Computed properties of Ru4Cu3Al3 (C2/m)

The starting structure is that of Ru2Al3 (I4/mmm), with half of the Al replaced by Cu in one ordered arrangement.

We optimised the atoms and lattice with plane-wave r2SCAN in VASP, keeping the symmetry. For comparison we relaxed it with PBEsol (VASP) and the machine-learned potential PET-OMat-S.

Computing times, on virtual CPUs of a shared Intel Xeon server
Method | k-points | One run
r2SCAN (VASP) | 10×6×10 | 4.3 min on 16 CPUs
PBEsol (VASP) | 10×6×10 | 4.3 min on 4 CPUs
PET-OMat-S | n/a | under 1 s on 1 CPU
One run is the wall time to compute the 10-atom cell from scratch, at fixed geometry with those k-points, plus any analysis of its bands, orbitals and charges, which differs between methods.

The density of states is a broadened average over interpolated bands, and can be 20% or more from the value at the Fermi level itself.

The crystal is monoclinic, C2/m (No. 12), with a = 14.910 Å, b = 2.973 Å, c = 5.969 Å, β = 102.1°. Its sites are Al 2a (0, 0, 0), 4i (0.1943, 0, 0.610); Cu 4i (0.2056, 0, 0.098), 2c (0, 0, 1/2); Ru 4i (0.6046, 0, 0.301), 4i (0.4030, 0, 0.196).

At 0 K, PET-OMat-S finds it unstable, with imaginary vibration in a supercell of 80 atoms (down to 38i cm⁻¹).

Property | r2SCAN | PBEsol | PET-OMat-S
Formation energy (eV/atom) | −0.192 | −0.144 | −0.156
Volume per atom (Å³) | 12.94 | 12.82 | 13.21
Bulk modulus (GPa) | n/a | n/a | 180
Density of states at E_F (states/eV per atom) | 0.72 | 0.78 | n/a

It has no band gap in r2SCAN, and the states at the Fermi level are mainly Ru d.